Computed properties of Nb3CrC2 (Cm)

Nb3CrC2 was derived from Nb3WC2 (Cm; itself made from Nb2C by substitution) by replacing W by Cr.

How was it computed?
The geometry is from PBEsol (VASP, 520 eV cutoff) under symmetry constraints. Values from the machine-learned potential PET-OMat-S follow a separate relaxation.

Computing times, on virtual CPUs of a shared server
Method | k-points | One run
PBEsol (VASP) | 12×8×12 | 2.4 min on 4 CPUs
PET-OMat-S | n/a | under 1 s on 1 CPU
One run is the wall time to compute the 6-atom cell from scratch, at fixed geometry with those k-points, plus any analysis of its bands, orbitals and charges, which differs between methods.

The density of states is a broadened average over interpolated bands, and can be 20% or more from the value at the Fermi level itself. The properties listed below are for a state with no moment on Cr. The formation energy's elemental references include diamond-cubic C.

Where are the atoms?
The crystal is monoclinic (Cm). Its primitive cell in POSCAR format:
Nb3CrC2
1.0
0 3.0529 0
-5.2646 0 -0.0182
-2.621 -1.5264 4.7714
C Nb Cr
2 3 1
Direct
0.9952 0.0114 0.9904
0.4929 0.5001 0.9858
0.6245 0.0419 0.2491
0.3708 0.959 0.7417
0.1281 0.5412 0.2562
0.8884 0.4463 0.7768

What is known of its stability?
At 0 K, PET-OMat-S finds no imaginary vibration in a supercell of 24 atoms.

What does the calculation predict?
Formation energy (eV/atom): PBEsol gives −0.381, PET-OMat-S gives −0.322
Volume per atom (Å³): PBEsol gives 12.81, PET-OMat-S gives 13.26
Bulk modulus (GPa): PET-OMat-S gives 208
Density of states at E_F (states/eV per atom): PBEsol gives 0.58

It has no band gap in PBEsol, and the states at the Fermi level are mainly Cr d and Nb d.